Relaxed structures: Cd2Sn2PAs3

In Cd2Sn2PAs3, one Cd atom in 8 was replaced by Zn, Ga or Tl. All runs used one cell of 32 atoms, in which the atoms and the lattice relaxed.

Cd2Sn2PAs3 (C2), relaxed in r2SCAN+D3(BJ)-ATM (our DFT code):
{"group": "C2", "cell": {"a": 13.279, "b": 6.083, "c": 6.051, "beta": 116.84}, "sites": [["As", "2a", 0, 0.7373, 0], ["As", "4c", 0.2496, 0.239, 0.2511], ["Cd", "4c", 0.1205, 0.9989, 0.8597], ["P", "2b", 0, 0.2542, 0.5], ["Sn", "4c", 0.1243, 0.4879, 0.3769]]}

Cd2Sn2PAs3 (C2), relaxed in B3LYP (our DFT code):
{"group": "C2", "cell": {"a": 13.605, "b": 6.178, "c": 6.152, "beta": 116.69}, "sites": [["As", "2a", 0, 0.7351, 0], ["As", "4c", 0.2498, 0.2399, 0.2535], ["Cd", "4c", 0.121, 0.9993, 0.8616], ["P", "2b", 0, 0.2547, 0.5], ["Sn", "4c", 0.124, 0.4875, 0.3774]]}

Cd2Sn2PAs3 (C2), relaxed in LDA (CP2K):
{"group": "C2", "cell": {"a": 13.142, "b": 6.02, "c": 5.988, "beta": 116.81}, "sites": [["As", "2a", 0, 0.7398, 0], ["As", "4c", 0.2495, 0.2385, 0.2493], ["Cd", "4c", 0.1209, 0.9983, 0.8597], ["P", "2b", 0, 0.2533, 0.5], ["Sn", "4c", 0.1243, 0.4882, 0.3764]]}

Zn substituting for Cd in Cd2Sn2PAs3 (C2), 1 in 8, relaxed in r2SCAN (our DFT code):
32
Lattice="2.7261 6.0667 -5.3881 -2.7245 6.0702 5.3928 13.3063 0.0018 0.0152" pbc="T T T"
Cd 14.056 6.075 -4.57
As 5.378 7.522 -4.028
Sn 9.96 5.994 -3.367
P 7.973 4.559 -2.687
P 1.416 7.537 -2.58
Sn 12.7 2.999 -2.01
Sn 5.996 5.996 -2.003
Sn 12.699 8.985 -2
As 3.9 4.564 -1.34
As 10.652 7.503 -1.347
As 4.028 10.555 -1.341
Cd 8.639 3.026 -0.742
Zn 1.989 6.071 -0.746
Cd 8.637 9.1 -0.745
As 6.623 1.453 -0.028
As 0.118 4.535 -0.017
As 6.665 7.505 0.03
As 13.294 10.545 0.012
Cd 4.648 3.072 0.725
Cd 11.367 6.043 0.752
Cd 4.636 9.059 0.765
As 2.582 7.461 1.263
As 9.335 4.463 1.376
As 9.274 10.572 1.363
Sn 0.639 2.956 2.046
Sn 0.613 9.035 2.032
Sn 7.325 5.995 2.067
P 5.312 4.582 2.694
P 11.935 7.613 2.704
Sn 3.301 5.996 3.32
As 7.975 7.54 4.083
Cd -0.74 6.065 4.639

Zn substituting for Cd in Cd2Sn2PAs3 (C2), 1 in 8, relaxed in PBEsol (our DFT code):
32
Lattice="2.7078 6.0392 -5.3621 -2.7071 6.0425 5.3662 13.2401 0.0008 0.0257" pbc="T T T"
Cd 13.982 6.049 -4.527
As 5.359 7.483 -4.027
Sn 9.911 5.965 -3.345
P 7.931 4.521 -2.67
P 1.405 7.491 -2.569
Sn 12.632 2.983 -1.99
Sn 5.963 5.968 -1.989
Sn 12.63 8.945 -1.98
As 10.635 1.457 -1.273
As 3.87 4.54 -1.312
As 10.587 7.462 -1.31
As 3.995 10.501 -1.31
Cd 8.594 3.013 -0.741
Zn 1.977 6.048 -0.75
Cd 8.593 9.06 -0.745
As 6.589 1.467 -0.021
As 0.119 4.533 -0.018
As 6.631 7.491 0.035
As 13.226 10.518 0.023
Cd 4.626 3.063 0.732
Cd 11.314 6.013 0.766
Cd 4.613 9.017 0.773
As 2.579 7.423 1.243
As 9.239 10.517 1.343
As 9.299 4.438 1.355
Sn 0.64 2.942 2.035
Sn 0.613 8.994 2.022
Sn 7.293 5.967 2.062
P 5.287 4.545 2.686
P 11.877 7.561 2.7
Sn 3.284 5.968 3.31
Cd -0.734 6.039 4.609

Zn substituting for Cd in Cd2Sn2PAs3 (C2), 1 in 8, relaxed in r2SCAN+D3(BJ)-ATM (our DFT code):
32
Lattice="2.7144 6.0418 -5.3653 -2.7128 6.0453 5.37 13.2492 0.0017 0.0152" pbc="T T T"
Cd 13.996 6.051 -4.547
As 5.356 7.49 -4.013
Sn 9.917 5.97 -3.354
P 7.938 4.539 -2.676
P 1.411 7.505 -2.567
Sn 12.645 2.988 -2.001
Sn 5.969 5.972 -1.993
Sn 12.644 8.947 -1.991
As 3.881 4.546 -1.333
As 10.605 7.47 -1.339
As 4.01 10.51 -1.332
Cd 8.602 3.013 -0.741
Zn 1.98 6.046 -0.743
Cd 8.6 9.062 -0.744
As 6.594 1.45 -0.029
As 0.12 4.518 -0.017
As 6.637 7.476 0.031
As 13.237 10.505 0.012
Cd 4.628 3.061 0.722
Cd 11.32 6.016 0.751
Cd 4.615 9.02 0.764
As 2.57 7.429 1.256
As 9.296 4.443 1.367
As 9.235 10.528 1.354
Sn 0.637 2.944 2.037
Sn 0.611 8.998 2.023
Sn 7.296 5.971 2.059
P 5.29 4.563 2.682
P 11.884 7.581 2.692
Sn 3.287 5.972 3.306
As 7.941 7.509 4.069
Cd -0.737 6.04 4.618

Zn substituting for Cd in Cd2Sn2PAs3 (C2), 1 in 8, relaxed in HSE06 (our DFT code):
32
Lattice="2.7247 6.0687 -5.3908 -2.7232 6.0717 5.395 13.3135 0.0016 0.0222" pbc="T T T"
Cd 14.059 6.075 -4.575
As 5.373 7.526 -4.021
Sn 9.967 5.996 -3.361
P 7.981 4.566 -2.685
P 1.41 7.553 -2.594
Sn 12.707 2.995 -2.006
Sn 6.003 5.998 -2.005
Sn 12.706 8.993 -1.998
As 3.916 4.559 -1.347
As 10.663 7.509 -1.349
As 4.031 10.559 -1.347
Cd 8.644 3.027 -0.735
Zn 1.991 6.073 -0.744
Cd 8.643 9.103 -0.737
As 6.63 1.444 -0.02
As 0.108 4.522 -0.015
As 6.667 7.5 0.031
As 13.303 10.54 0.02
Cd 4.652 3.069 0.729
Cd 11.368 6.046 0.757
Cd 4.641 9.065 0.764
As 2.586 7.47 1.282
As 9.332 4.469 1.387
As 9.279 10.574 1.377
Sn 0.637 2.958 2.048
Sn 0.613 9.036 2.035
Sn 7.322 5.997 2.07
P 5.314 4.587 2.7
P 11.944 7.619 2.713
Sn 3.307 5.997 3.328
As 7.981 7.542 4.08
Cd -0.737 6.067 4.645

Zn substituting for Cd in Cd2Sn2PAs3 (C2), 1 in 8, relaxed in B3LYP (our DFT code):
32
Lattice="2.7664 6.1495 -5.4613 -2.7637 6.1523 5.4657 13.5582 0.003 0.0446" pbc="T T T"
Cd 14.31 6.157 -4.62
As 5.464 7.627 -4.066
Sn 10.148 6.075 -3.388
P 8.125 4.629 -2.709
P 1.432 7.653 -2.63
Sn 12.937 3.033 -2.013
Sn 6.113 6.077 -2.024
Sn 12.937 9.114 -2.005
As 3.991 4.619 -1.361
As 10.859 7.613 -1.351
As 4.104 10.702 -1.363
Zn 2.03 6.155 -0.751
Cd 8.802 3.069 -0.728
Cd 8.804 9.225 -0.729
As 6.754 1.462 -0.008
As 0.107 4.58 -0.014
As 6.79 7.599 0.041
As 13.55 10.679 0.043
Cd 4.736 3.107 0.747
Cd 11.576 6.129 0.785
Cd 4.728 9.188 0.778
As 2.638 7.573 1.307
As 9.503 4.532 1.424
As 9.455 10.717 1.415
Sn 0.654 2.996 2.079
Sn 7.456 6.076 2.11
Sn 0.626 9.155 2.064
P 5.414 4.648 2.748
P 12.17 7.721 2.771
Sn 3.375 6.077 3.381
As 8.133 7.645 4.145
Cd -0.742 6.147 4.712

Zn substituting for Cd in Cd2Sn2PAs3 (C2), 1 in 8, relaxed in LDA (CP2K):
32
Lattice="2.6856 5.9821 -5.3137 -2.6849 5.9845 5.3168 13.1093 0.0009 0.0142" pbc="T T T"
Cd 13.845 5.987 -4.508
As 5.303 7.414 -3.983
Sn 9.816 5.911 -3.321
P 7.855 4.486 -2.651
P 1.393 7.429 -2.548
Sn 12.51 2.956 -1.981
Sn 5.906 5.912 -1.975
Sn 12.507 8.863 -1.973
As 3.837 4.5 -1.311
As 10.491 7.394 -1.316
As 3.964 10.402 -1.311
Cd 8.514 2.979 -0.732
Zn 1.959 5.992 -0.743
Cd 8.513 8.969 -0.736
As 6.525 1.446 -0.026
As 0.12 4.484 -0.02
As 6.565 7.414 0.027
As 13.097 10.411 0.012
Cd 4.576 3.026 0.712
Cd 11.198 5.95 0.739
Cd 4.562 8.925 0.753
As 2.546 7.351 1.239
As 9.199 4.399 1.343
As 9.141 10.419 1.332
Sn 0.634 2.917 2.015
Sn 7.217 5.913 2.034
Sn 0.605 8.909 2.002
P 5.233 4.51 2.656
P 11.758 7.497 2.664
Sn 3.25 5.912 3.277
As 7.852 7.43 4.035
Cd -0.727 5.976 4.574

Ga substituting for Cd in Cd2Sn2PAs3 (C2), 1 in 8, relaxed in r2SCAN (our DFT code):
32
Lattice="2.7331 6.1014 -5.4347 -2.7245 6.0771 5.4118 13.3083 0.0094 0.0079" pbc="T T T"
Cd 14.058 6.099 -4.626
As 5.377 7.559 -4.061
Sn 9.943 6.032 -3.416
P 7.963 4.573 -2.711
P 1.411 7.523 -2.583
Sn 12.708 3.04 -2.075
Sn 6.01 6.054 -2.026
Sn 12.687 9.006 -2.019
As 10.63 7.535 -1.379
As 4.038 10.598 -1.381
As 10.725 1.506 -1.311
As 3.918 4.584 -1.345
Cd 8.647 3.053 -0.758
Cd 8.629 9.145 -0.785
Ga 1.989 6.082 -0.745
As 6.628 1.47 -0.05
As 0.118 4.571 -0.053
As 6.684 7.531 0.027
As 13.308 10.59 -0.028
Cd 4.647 3.072 0.745
Cd 11.358 6.092 0.725
Cd 4.663 9.105 0.72
As 2.605 7.482 1.259
As 9.263 10.616 1.319
As 9.365 4.457 1.378
Sn 0.616 2.962 2.048
Sn 0.593 9.067 2.007
Sn 7.359 6.017 2.075
P 5.335 4.594 2.693
P 11.938 7.634 2.7
Sn 3.317 5.989 3.328
Cd -0.727 6.084 4.657

Ga substituting for Cd in Cd2Sn2PAs3 (C2), 1 in 8, relaxed in PBEsol (our DFT code):
32
Lattice="2.7077 6.0611 -5.3986 -2.7029 6.0409 5.3784 13.26 0.0052 0.0413" pbc="T T T"
Cd 13.991 6.059 -4.556
As 5.363 7.501 -4.052
Sn 9.897 5.989 -3.374
P 7.927 4.521 -2.68
P 1.399 7.475 -2.582
Sn 12.65 3.008 -2.031
Sn 5.983 6.012 -1.998
Sn 12.63 8.953 -1.979
As 10.666 1.484 -1.253
As 3.898 4.538 -1.314
As 10.58 7.479 -1.326
As 4.005 10.528 -1.334
Cd 8.597 9.088 -0.764
Cd 8.611 3.034 -0.743
Ga 1.979 6.044 -0.737
As 6.603 1.482 -0.029
As 0.098 4.545 -0.039
As 6.66 7.504 0.046
As 13.255 10.545 0.006
Cd 4.646 9.045 0.736
Cd 4.634 3.059 0.761
Cd 11.312 6.056 0.758
As 2.607 7.44 1.253
As 9.24 10.542 1.322
As 9.339 4.425 1.369
Sn 0.641 2.942 2.046
Sn 0.589 9.011 1.993
Sn 7.337 5.978 2.083
P 5.321 4.548 2.695
P 11.898 7.562 2.717
Sn 3.31 5.952 3.326
Cd -0.721 6.05 4.621

Ga substituting for Cd in Cd2Sn2PAs3 (C2), 1 in 8, relaxed in r2SCAN+D3(BJ)-ATM (our DFT code):
32
Lattice="2.7223 6.0788 -5.4146 -2.7128 6.052 5.3893 13.2464 0.0104 0.0044" pbc="T T T"
Cd 13.995 6.078 -4.61
As 5.353 7.53 -4.048
Sn 9.896 6.01 -3.408
P 7.925 4.554 -2.704
P 1.406 7.493 -2.573
Sn 12.65 3.032 -2.072
Sn 5.982 6.032 -2.019
Sn 12.628 8.971 -2.015
As 10.58 7.505 -1.376
As 4.02 10.556 -1.377
As 10.677 1.502 -1.304
As 3.899 4.567 -1.34
Cd 8.607 3.042 -0.76
Cd 8.587 9.11 -0.788
Ga 1.981 6.059 -0.744
As 6.596 1.468 -0.053
As 0.119 4.556 -0.055
As 6.654 7.504 0.026
As 13.248 10.552 -0.034
Cd 4.624 3.06 0.74
Cd 11.307 6.069 0.718
Cd 4.64 9.068 0.715
As 2.594 7.451 1.251
As 9.22 10.575 1.306
As 9.325 4.438 1.367
Sn 0.609 2.951 2.036
Sn 0.594 9.031 1.997
Sn 7.329 5.994 2.065
P 5.312 4.575 2.679
P 11.884 7.603 2.684
Sn 3.301 5.964 3.312
Cd -0.725 6.06 4.636

Ga substituting for Cd in Cd2Sn2PAs3 (C2), 1 in 8, relaxed in HSE06 (our DFT code):
32
Lattice="2.7501 6.1002 -5.4232 -2.7322 6.0774 5.4066 13.3505 0.0194 -0.0011" pbc="T T T"
Cd 14.108 6.101 -4.625
As 5.404 7.566 -4.05
Sn 9.984 6.035 -3.413
P 8.003 4.586 -2.713
P 1.422 7.54 -2.584
Sn 12.749 3.041 -2.075
Sn 6.045 6.054 -2.024
Sn 12.737 9.017 -2.019
As 3.943 4.592 -1.358
As 10.677 7.547 -1.389
As 4.062 10.603 -1.384
As 10.758 1.508 -1.323
Cd 8.677 3.051 -0.757
Cd 8.667 9.147 -0.778
Ga 1.998 6.08 -0.743
As 6.647 1.471 -0.052
As 0.116 4.564 -0.045
As 6.713 7.532 0.027
As 13.359 10.594 -0.028
Cd 4.661 3.076 0.737
Cd 11.392 6.1 0.721
Cd 4.686 9.107 0.718
As 2.618 7.494 1.263
As 9.3 10.627 1.325
As 9.39 4.473 1.376
Sn 0.624 2.96 2.047
Sn 0.599 9.06 2.012
Sn 7.375 6.016 2.072
P 5.348 4.604 2.687
P 11.98 7.652 2.692
Sn 3.33 5.991 3.321
Cd -0.731 6.079 4.656

Ga substituting for Cd in Cd2Sn2PAs3 (C2), 1 in 8, relaxed in LDA (CP2K):
32
Lattice="2.6868 6.0094 -5.3539 -2.6822 5.9871 5.3313 13.123 0.005 0.0232" pbc="T T T"
Cd 13.851 6.002 -4.547
As 5.303 7.439 -4.01
Sn 9.805 5.94 -3.356
P 7.852 4.493 -2.666
P 1.386 7.423 -2.563
Sn 12.524 2.983 -2.028
Sn 5.925 5.96 -1.99
Sn 12.502 8.88 -1.98
As 10.563 1.474 -1.268
As 3.866 4.502 -1.316
As 10.481 7.418 -1.337
As 3.97 10.438 -1.341
Cd 8.512 9.001 -0.761
Cd 8.525 3.001 -0.738
Ga 1.958 5.996 -0.735
As 6.536 1.461 -0.036
As 0.1 4.497 -0.041
As 6.587 7.431 0.032
As 13.12 10.444 -0.012
Cd 4.58 3.025 0.736
Cd 11.195 5.994 0.724
Cd 4.592 8.963 0.713
As 2.574 7.376 1.251
As 9.14 10.45 1.305
As 9.232 4.391 1.353
Sn 0.626 2.919 2.023
Sn 0.582 8.933 1.975
Sn 7.252 5.928 2.051
P 5.259 4.515 2.664
P 11.772 7.505 2.674
Sn 3.271 5.9 3.293
Cd -0.716 5.991 4.589

Tl substituting for Cd in Cd2Sn2PAs3 (C2), 1 in 8, relaxed in r2SCAN (our DFT code):
32
Lattice="2.7384 6.1408 -5.4675 -2.7371 6.1304 5.4566 13.3717 0.0014 0.018" pbc="T T T"
Cd 14.109 6.124 -4.725
As 5.387 7.594 -4.089
Sn 10.061 6.071 -3.391
P 14.718 7.711 -2.771
P 8.069 4.625 -2.725
Sn 12.73 2.982 -2.081
Sn 6.085 6.078 -2.061
Sn 12.723 9.15 -2.061
As 4.096 4.494 -1.372
As 10.723 7.611 -1.367
As 4.031 10.681 -1.375
Cd 8.684 3.073 -0.759
Cd 8.684 9.206 -0.762
Tl 1.982 6.122 -0.741
As 6.701 1.457 0.02
As 13.299 4.473 0.026
As 6.69 7.592 -0.001
As 0.008 10.653 -0.02
Cd 4.722 9.226 0.745
Cd 4.699 3.043 0.803
Cd 11.347 6.163 0.774
As 9.328 4.538 1.373
As 2.684 7.636 1.435
As 9.339 10.67 1.368
Sn 0.606 9.134 2.041
Sn 0.642 2.99 2.074
Sn 7.305 6.063 2.057
P 5.317 4.619 2.74
P -1.366 7.68 2.731
Sn 3.335 6.05 3.438
As 7.975 7.597 4.085
Cd -0.744 6.134 4.698

Tl substituting for Cd in Cd2Sn2PAs3 (C2), 1 in 8, relaxed in PBEsol (our DFT code):
32
Lattice="2.7146 6.0952 -5.4267 -2.7161 6.0924 5.4228 13.3188 -0.0016 0.0461" pbc="T T T"
Cd 14.039 6.077 -4.652
As 5.368 7.536 -4.077
Sn 10.004 6.026 -3.353
P 8.022 4.568 -2.693
P 14.658 7.628 -2.714
Sn 12.672 2.962 -2.041
Sn 6.051 6.038 -2.031
Sn 12.665 9.076 -2.012
As 4.07 4.44 -1.337
As 10.657 7.55 -1.315
As 3.998 10.599 -1.33
Cd 8.644 3.053 -0.744
Tl 1.989 6.072 -0.728
Cd 8.643 9.146 -0.741
As 6.668 1.471 0.03
As 6.67 7.557 0.025
As 13.319 10.607 0.026
As 13.238 4.469 0.06
Cd 4.683 3.027 0.827
Cd 11.296 6.13 0.804
Cd 4.713 9.162 0.758
As 9.312 4.495 1.365
As 2.685 7.591 1.411
As 9.304 10.598 1.363
Sn 0.596 9.072 2.023
Sn 0.653 2.97 2.066
Sn 7.296 6.019 2.071
P 5.31 4.574 2.739
P -1.363 7.612 2.716
Sn 3.325 6.007 3.425
As 7.941 7.546 4.112
Cd -0.731 6.098 4.663

Tl substituting for Cd in Cd2Sn2PAs3 (C2), 1 in 8, relaxed in r2SCAN+D3(BJ)-ATM (our DFT code):
32
Lattice="2.7261 6.1197 -5.4484 -2.7236 6.102 5.4298 13.3098 0.0027 0.0185" pbc="T T T"
Cd 14.045 6.104 -4.708
As 5.365 7.563 -4.077
Sn 10.014 6.049 -3.382
P 14.653 7.682 -2.763
P 8.031 4.607 -2.716
Sn 12.672 2.973 -2.076
Sn 6.055 6.054 -2.054
Sn 12.664 9.116 -2.058
As 4.074 4.478 -1.361
As 10.673 7.581 -1.364
As 4.013 10.641 -1.372
Cd 8.646 3.063 -0.76
Cd 8.644 9.171 -0.768
Tl 1.96 6.097 -0.746
As 6.673 1.455 0.019
As 13.235 4.453 0.027
As 6.661 7.565 -0.006
As 0.01 10.611 -0.025
Cd 4.7 9.189 0.736
Cd 4.678 3.028 0.799
Cd 11.296 6.14 0.766
As 9.288 4.52 1.363
As 2.675 7.602 1.42
As 9.299 10.626 1.353
Sn 7.272 6.04 2.043
Sn 0.607 9.096 2.028
Sn 0.642 2.976 2.065
P 5.294 4.6 2.726
P -1.357 7.645 2.715
Sn 3.319 6.025 3.42
As 7.941 7.564 4.066
Cd -0.743 6.108 4.673

Tl substituting for Cd in Cd2Sn2PAs3 (C2), 1 in 8, relaxed in HSE06 (our DFT code):
32
Lattice="2.7625 6.1444 -5.4578 -2.7483 6.1229 5.4408 13.4185 0.0154 -0.0017" pbc="T T T"
Cd 14.171 6.138 -4.721
As 5.422 7.61 -4.085
Sn 10.105 6.076 -3.401
P 14.793 7.736 -2.77
P 8.112 4.641 -2.734
Sn 12.778 2.994 -2.09
Sn 6.124 6.082 -2.071
Sn 12.783 9.154 -2.073
As 4.117 4.513 -1.394
As 10.77 7.625 -1.391
As 4.065 10.689 -1.393
Cd 8.718 3.074 -0.766
Cd 8.72 9.208 -0.772
Tl 1.992 6.107 -0.748
As 6.724 1.457 0.005
As 13.358 4.491 0.008
As 6.725 7.588 -0.008
As 0.017 10.651 -0.024
Cd 4.748 9.222 0.726
Cd 4.714 3.045 0.778
Cd 11.386 6.167 0.751
As 9.363 4.549 1.365
As 2.694 7.642 1.412
As 9.381 10.682 1.353
Sn 7.331 6.059 2.046
Sn 0.607 9.123 2.028
Sn 0.643 2.984 2.066
P 5.335 4.627 2.718
P -1.371 7.687 2.722
Sn 3.348 6.046 3.407
As 8.01 7.603 4.056
Cd -0.747 6.122 4.684

Tl substituting for Cd in Cd2Sn2PAs3 (C2), 1 in 8, relaxed in LDA (CP2K):
32
Lattice="2.6908 6.0412 -5.3822 -2.6934 6.0334 5.3722 13.187 -0.0029 0.0369" pbc="T T T"
Cd 13.899 6.016 -4.637
As 5.309 7.469 -4.034
Sn 9.908 5.972 -3.332
P 7.946 4.536 -2.674
P 14.513 7.569 -2.709
Sn 12.551 2.938 -2.031
Sn 5.991 5.982 -2.018
Sn 12.541 8.995 -2.007
As 4.033 4.403 -1.334
As 10.56 7.481 -1.323
As 3.964 10.504 -1.333
Cd 8.563 3.018 -0.735
Tl 1.967 6.021 -0.726
Cd 8.562 9.054 -0.736
As 6.604 1.448 0.026
As 6.602 7.48 0.016
As 13.188 10.499 0.014
As 13.109 4.418 0.05
Cd 4.658 9.071 0.736
Cd 4.632 2.989 0.803
Cd 11.183 6.063 0.774
As 9.206 10.498 1.349
As 9.211 4.455 1.355
As 2.652 7.522 1.406
Sn 0.644 2.944 2.046
Sn 7.218 5.965 2.042
Sn 0.589 8.989 2.003
P 5.255 4.537 2.708
P -1.351 7.548 2.688
Sn 3.289 5.949 3.389
As 7.866 7.476 4.053
Cd -0.725 6.036 4.628
